Orthorhombic IrCoNi2Al4 from first principles

This crystal was built from RhCoNi2Al4 (Amm2; itself made from NiAl by substitution) by replacing Rh by Ir.

How was it computed?
PBEsol: plane-wave DFT (VASP), gave the structure
PET-OMat-S: machine-learned potential, relaxed for itself
r2SCAN: meta-GGA DFT (VASP), at the PBEsol geometry
OFR2: meta-GGA DFT (VASP), at the PBEsol geometry

Computing times, on virtual CPUs of a shared Intel Xeon server
Method | k-points | One run
PBEsol (VASP) | 13×7×7 | not given
r2SCAN (VASP) | 13×7×7 | not given
OFR2 (VASP) | 13×7×7 | not given
PET-OMat-S | n/a | under 1 s on 1 CPU
PBEsol+DMFT (w2dynamics) | 12×6×6 | 16 min on 8 CPUs
One run is the wall time to compute the 8-atom cell from scratch, at fixed geometry with those k-points, plus any analysis of its bands, orbitals and charges, which differs between methods. DMFT's k-points and times are for primitive cells, which can have fewer atoms, and one run covers its bands and all the iterations of its loop.

OFR2 is an orbital-free form of r2SCAN, made for metals, which takes the density's Laplacian in place of the kinetic energy density. The density of states is a broadened average over interpolated bands, and can be 20% or more from the value at the Fermi level itself. The spins were started parallel, and another order may lie lower.

Where are the atoms?
Orthorhombic, Amm2 (No. 38), with a = 2.880 Å, b = 5.692 Å, c = 11.803 Å
Al 4e (1/2, 0.240, 0.3797), 4e (1/2, 0.244, 0.1203)
Co 2a (0, 0, 0.5030)
Ni 2a (0, 0, 0.9958), 2a (0, 0, 0.2505)
Ir 2a (0, 0, 0.7507)

What is known of its stability?
At 0 K, PET-OMat-S finds no imaginary vibration in a supercell of 16 atoms.

What does the calculation predict?
Property | Method and value
Formation energy (eV/atom) | PBEsol gives −0.719, PET-OMat-S gives −0.702
Spin moment per atom (μB) | PBEsol gives 0.04, r2SCAN gives 0.12, OFR2 gives 0.09
Volume per atom (Å³) | PBEsol gives 12.09, PET-OMat-S gives 12.42
Bulk modulus (GPa) | PET-OMat-S gives 175
Density of states at E_F (states/eV per atom) | PBEsol gives 0.46, r2SCAN gives 0.34, OFR2 gives 0.39

It has no band gap in PBEsol, and the states at the Fermi level are mainly Ni d and Co d. Dynamical mean-field theory (PBEsol+DMFT in w2dynamics; U = 7.3 eV and J = 0.88 eV on Co d; U = 8.5 eV and J = 0.93 eV on Ni d) describes the paramagnet at 600 K. Such results depend on U and J. The paramagnet is a Fermi liquid. It has a mass enhancement of 1.3 and no large unscreened d moment.